Computed properties of In4Al3Sb7 (R3m)

This crystal was derived from In4Al3As7 (R3m; itself made from InAs by substitution) by replacing As by Sb.

Our DFT code relaxed the cell in r2SCAN, with our DFT code's soft PAW datasets, plane waves to 500 eV, Gaussian smearing of 0.02 eV. That geometry also served for the hybrid HSE06 (our DFT code).

Computing times, on virtual CPUs of a shared AMD EPYC server
Method | k-points | One run
r2SCAN (our DFT code) | 6×6×6 | 88 s on 2 CPUs
r2SCAN-L (VASP) | 6×6×6 | not given
r2SCAN+D3(BJ)-ATM (our DFT code) | 6×6×6 | 1.7 min on 1 CPU
M06-SX (VASP) | 4×4×4 | not given
HSE06 (our DFT code) | 4×4×4 | 88 s on 6 CPUs
One run is the wall time to compute the 14-atom cell from scratch, at fixed geometry with those k-points, plus any analysis of its bands, orbitals and charges, which differs between methods.

Spin-orbit coupling is left out of the properties listed below, though the crystal holds Sb. For the thermal conductivity, force constants were fitted to randomly displaced supercells, with k-meshes of their own, for the phonons' Boltzmann equation with three-phonon, four-phonon and isotope scattering. The crystal is perfect, ordered and at its 0 K volume, and conduction and scattering by electrons are left out. With r2SCAN or PBEsol, half of about 90 measured crystals came within a fifth and nine in ten within a factor of 2, not counting the softest and most anharmonic, for which no value is given. Where no program gave Born charges under r2SCAN, PBEsol's were used, which in eleven tests changed a value by up to 4%. A random alloy can conduct several times less than an ordered one, and tens of times less if its masses differ widely. A learned potential lacks long-range dipole forces, and is typically 10 to 25% from DFT.

Method | Band gap (eV) | Formation energy (eV/atom) | Volume per atom (Å³) | Mean lattice thermal conductivity at 300 K (W/(m K))
r2SCAN | 0.67 | −0.235 | 32.66 | 12.0
HSE06 | 0.92 | n/a | n/a | n/a

In r2SCAN the gap is direct; the valence edge is mainly Sb p; the conduction edge is mainly Sb s and In s. Local-orbital LDA in the program CP2K disagrees on the band gap, giving 0.09 eV. OptB88-vdW in the program VASP disagrees on the band gap, giving 0.10 eV.

At 0 K, r2SCAN finds no imaginary vibration at the zone centre.

data_In4Al3Sb7
_symmetry_space_group_name_H-M 'R3m'
_symmetry_Int_Tables_number 160
_cell_length_a 4.52
_cell_length_b 4.52
_cell_length_c 77.533
_cell_angle_alpha 90
_cell_angle_beta 90
_cell_angle_gamma 120
loop_
_atom_site_label
_atom_site_fract_x
_atom_site_fract_y
_atom_site_fract_z
Al1 0 0 0.3227
Al2 0 0 0.1787
Al3 0 0 0.0346
Sb1 0 0 0
Sb2 0 0 0.2883
Sb3 0 0 0.5721
Sb4 0 0 0.8558
Sb5 0 0 0.1442
Sb6 0 0 0.4281
Sb7 0 0 0.7118
In1 0 0 0.6086
In2 0 0 0.8924
In3 0 0 0.4645
In4 0 0 0.7484